Relaxed structures: Cd3Zn2Te5

Films of Cd3Zn2Te5 with (100) faces were cut to different thicknesses. Each has the bulk's composition, and bare surfaces. Indices refer to the conventional cell of the ordered crystal (I-4m2). On the cubic axes of the simpler crystal in which Zn and Cd aren't told apart, (100) is of the type {110}. The in-plane lattice was held at the bulk's, and all atoms relaxed.

Cd3Zn2Te5 (I-4m2), relaxed in HSE06:
{"group": "I-4m2", "cell": {"a": 4.511, "c": 32.157}, "sites": [["Cd", "2b", 0, 0, 0.5], ["Cd", "4e", 0, 0, 0.3028], ["Te", "2d", 0, 0.5, 0.75], ["Te", "4f", 0, 0.5, 0.1441], ["Te", "4f", 0, 0.5, 0.553], ["Zn", "4e", 0, 0, 0.0986]]}

The (100) surface of Cd3Zn2Te5 (I-4m2), 4.5 Å film, relaxed in HSE06:
20
Lattice="32.1753 0 0 0 4.5095 0 0 0 15.2282" pbc="T T F"
Te 7.827 0 6.232
Te 27.289 0 6.219
Te 1.496 0 6.264
Te 14.116 0 6.311
Te 20.503 0 6.27
Zn 19.495 2.255 7.233
Cd 0.243 2.255 7.282
Cd 6.603 2.255 7.286
Zn 13.115 2.255 7.281
Cd 26.056 2.255 7.268
Cd 16.331 0 7.946
Cd 22.691 0 7.942
Zn 29.203 0 7.947
Zn 3.408 0 7.995
Cd 9.968 0 7.96
Te 30.204 2.255 8.918
Te 4.415 2.255 8.958
Te 11.202 2.255 9.01
Te 17.584 2.255 8.964
Te 23.914 2.255 8.996

The (100) surface of Cd3Zn2Te5 (I-4m2), 4.5 Å film, relaxed in PBEsol:
20
Lattice="31.7751 0 0 0 4.4565 0 0 0 15.2282" pbc="T T F"
Te 7.726 0 6.239
Te 26.967 0 6.216
Te 1.477 0 6.254
Te 13.941 0 6.296
Te 20.23 0 6.261
Zn 19.247 2.228 7.244
Cd 0.24 2.228 7.296
Cd 6.516 2.228 7.313
Zn 12.962 2.228 7.283
Cd 25.74 2.228 7.277
Cd 16.127 0 7.933
Cd 22.403 0 7.916
Zn 28.849 0 7.946
Zn 3.359 0 7.984
Cd 9.853 0 7.952
Te 29.828 2.228 8.932
Te 4.342 2.228 8.967
Te 11.079 2.228 9.013
Te 17.365 2.228 8.974
Te 23.614 2.228 8.989

The (100) surface of Cd3Zn2Te5 (I-4m2), 4.5 Å film, relaxed in r2SCAN:
20
Lattice="32.1472 0 0 0 4.4939 0 0 0 15.2282" pbc="T T F"
Te 7.818 0 6.233
Te 27.28 0 6.215
Te 1.499 0 6.262
Te 14.092 0 6.31
Te 20.465 0 6.27
Zn 19.475 2.247 7.242
Cd 0.246 2.247 7.298
Cd 6.596 2.247 7.305
Zn 13.109 2.247 7.289
Cd 26.045 2.247 7.281
Cd 9.972 0 7.947
Cd 16.32 0 7.931
Cd 22.669 0 7.923
Zn 29.182 0 7.939
Zn 3.402 0 7.986
Te 30.166 2.247 8.918
Te 4.391 2.247 8.958
Te 11.206 2.247 9.013
Te 17.573 2.247 8.966
Te 23.892 2.247 8.995

The (100) surface of Cd3Zn2Te5 (I-4m2), 6.7 Å film, relaxed in HSE06:
30
Lattice="32.1753 0 0 0 4.5095 0 0 0 17.4565" pbc="T T F"
Te 8.099 0 6.238
Te 14.345 0 6.28
Te 20.655 0 6.281
Te 1.747 0 6.368
Te 27.496 0 6.367
Cd 6.659 2.255 6.911
Cd 26.021 2.255 6.95
Cd 0.272 2.255 6.957
Zn 13.166 2.255 6.955
Zn 19.476 2.255 6.953
Zn 2.989 0 8.728
Cd 9.464 0 8.728
Cd 15.782 0 8.728
Cd 22.098 0 8.728
Zn 28.737 0 8.728
Te 4.534 2.255 8.728
Te 11.239 2.255 8.728
Te 17.548 2.255 8.728
Te 23.864 2.255 8.728
Te 30.282 2.255 8.728
Cd 0.272 2.255 10.499
Cd 6.659 2.255 10.545
Zn 13.166 2.255 10.502
Zn 19.476 2.255 10.504
Cd 26.021 2.255 10.507
Te 1.747 0 11.088
Te 27.496 0 11.089
Te 8.099 0 11.218
Te 14.345 0 11.177
Te 20.655 0 11.176

The (100) surface of Cd3Zn2Te5 (I-4m2), 6.7 Å film, relaxed in PBEsol:
30
Lattice="31.7751 0 0 0 4.4565 0 0 0 17.4565" pbc="T T F"
Te 8.022 0 6.247
Te 14.178 0 6.286
Te 20.39 0 6.285
Te 1.743 0 6.385
Te 27.159 0 6.383
Cd 0.281 2.228 7.02
Cd 6.601 2.228 6.971
Zn 13.026 2.228 7
Zn 19.238 2.228 6.996
Cd 25.695 2.228 7.01
Zn 2.942 0 8.728
Cd 9.338 0 8.728
Cd 15.562 0 8.728
Cd 21.775 0 8.728
Zn 28.355 0 8.728
Te 4.461 2.228 8.728
Te 11.097 2.228 8.728
Te 17.311 2.228 8.728
Te 23.525 2.228 8.728
Te 29.873 2.228 8.728
Cd 0.281 2.228 10.436
Cd 25.695 2.228 10.446
Cd 6.601 2.228 10.485
Zn 13.026 2.228 10.457
Zn 19.238 2.228 10.46
Te 1.743 0 11.071
Te 27.159 0 11.073
Te 8.022 0 11.209
Te 14.178 0 11.171
Te 20.39 0 11.171

The (100) surface of Cd3Zn2Te5 (I-4m2), 6.7 Å film, relaxed in r2SCAN:
30
Lattice="32.1472 0 0 0 4.4939 0 0 0 17.4565" pbc="T T F"
Te 8.107 0 6.234
Te 14.328 0 6.275
Te 20.612 0 6.275
Te 1.759 0 6.376
Te 27.477 0 6.375
Cd 6.67 2.247 6.941
Cd 0.283 2.247 6.991
Zn 13.174 2.247 6.979
Zn 19.458 2.247 6.976
Cd 26 2.247 6.985
Zn 2.985 0 8.728
Cd 9.457 0 8.728
Cd 15.752 0 8.728
Cd 22.04 0 8.728
Zn 28.703 0 8.728
Te 4.522 2.247 8.728
Te 11.244 2.247 8.728
Te 17.529 2.247 8.728
Te 23.817 2.247 8.728
Te 30.239 2.247 8.728
Cd 0.283 2.247 10.465
Cd 6.67 2.247 10.516
Zn 13.174 2.247 10.478
Zn 19.458 2.247 10.481
Cd 26 2.247 10.472
Te 1.759 0 11.081
Te 27.477 0 11.081
Te 8.107 0 11.223
Te 14.328 0 11.181
Te 20.612 0 11.181

The (100) surface of Cd3Zn2Te5 (I-4m2), 8.9 Å film, relaxed in HSE06:
40
Lattice="32.1753 0 0 0 4.5095 0 0 0 19.6847" pbc="T T F"
Te 1.768 0 6.233
Te 8.111 0 6.177
Te 27.493 0 6.226
Te 14.312 0 6.337
Te 20.587 0 6.256
Cd 0.36 2.255 6.984
Cd 6.736 2.255 7.004
Cd 26.105 2.255 7.013
Zn 13.206 2.255 7.146
Zn 19.502 2.255 7.09
Zn 3.083 0 8.506
Cd 22.245 0 8.522
Zn 28.854 0 8.473
Cd 9.579 0 8.559
Cd 15.919 0 8.64
Te 4.572 2.255 8.744
Te 30.343 2.255 8.68
Te 23.961 2.255 8.768
Te 11.288 2.255 8.922
Te 17.639 2.255 8.921
Te 1.551 0 10.764
Te 27.376 0 10.762
Te 7.874 0 10.916
Te 20.66 0 10.941
Te 14.256 0 11.004
Cd 32.007 2.255 11.045
Cd 25.666 2.255 11.126
Cd 6.158 2.255 11.162
Zn 12.766 2.255 11.212
Zn 19.171 2.255 11.179
Zn 29.293 0 12.539
Zn 3.415 0 12.595
Cd 10.018 0 12.672
Cd 16.447 0 12.7
Cd 22.824 0 12.681
Te 30.4 2.255 13.348
Te 4.499 2.255 13.429
Te 11.406 2.255 13.459
Te 17.856 2.255 13.452
Te 24.199 2.255 13.508

The (100) surface of Cd3Zn2Te5 (I-4m2), 8.9 Å film, relaxed in PBEsol:
40
Lattice="31.7751 0 0 0 4.4565 0 0 0 19.6847" pbc="T T F"
Te 8.008 0 6.192
Te 1.751 0 6.27
Te 14.139 0 6.343
Te 20.34 0 6.267
Te 27.17 0 6.266
Cd 0.365 2.228 7.07
Cd 6.662 2.228 7.073
Zn 19.283 2.228 7.131
Cd 25.801 2.228 7.094
Zn 13.061 2.228 7.184
Zn 3.03 0 8.531
Cd 21.952 0 8.535
Zn 28.484 0 8.508
Cd 9.449 0 8.561
Cd 15.714 0 8.639
Te 29.947 2.228 8.723
Te 4.494 2.228 8.769
Te 23.651 2.228 8.801
Te 11.144 2.228 8.925
Te 17.42 2.228 8.925
Te 1.532 0 10.76
Te 27.032 0 10.76
Te 7.764 0 10.884
Te 20.381 0 10.915
Te 14.059 0 10.962
Cd 31.602 2.228 11.046
Cd 6.064 2.228 11.149
Cd 25.336 2.228 11.124
Zn 12.596 2.228 11.177
Zn 18.918 2.228 11.154
Zn 28.948 0 12.5
Zn 3.396 0 12.554
Cd 9.913 0 12.591
Cd 16.252 0 12.615
Cd 22.549 0 12.611
Te 30.027 2.228 13.342
Te 4.452 2.228 13.418
Te 11.282 2.228 13.419
Te 17.639 2.228 13.414
Te 23.896 2.228 13.493

The (100) surface of Cd3Zn2Te5 (I-4m2), 8.9 Å film, relaxed in r2SCAN:
40
Lattice="32.1472 0 0 0 4.4939 0 0 0 19.6847" pbc="T T F"
Te 1.778 0 6.245
Te 8.107 0 6.169
Te 27.488 0 6.244
Te 14.287 0 6.334
Te 20.552 0 6.255
Cd 0.374 2.247 7.027
Cd 6.741 2.247 7.036
Zn 19.493 2.247 7.111
Cd 26.105 2.247 7.061
Zn 13.204 2.247 7.165
Zn 3.073 0 8.514
Cd 22.205 0 8.525
Zn 28.827 0 8.489
Cd 9.565 0 8.554
Cd 15.897 0 8.636
Te 4.553 2.247 8.745
Te 30.308 2.247 8.692
Te 23.931 2.247 8.779
Te 11.284 2.247 8.921
Te 17.627 2.247 8.921
Te 1.553 0 10.763
Te 27.358 0 10.763
Te 7.857 0 10.906
Te 20.627 0 10.939
Te 14.234 0 10.993
Cd 31.97 2.247 11.049
Cd 25.638 2.247 11.131
Cd 6.132 2.247 11.159
Zn 12.754 2.247 11.196
Zn 19.147 2.247 11.17
Zn 29.278 0 12.52
Zn 3.419 0 12.574
Cd 10.031 0 12.624
Cd 22.815 0 12.649
Cd 16.448 0 12.657
Te 4.478 2.247 13.43
Te 11.414 2.247 13.441
Te 17.852 2.247 13.44
Te 30.36 2.247 13.351
Te 24.18 2.247 13.516
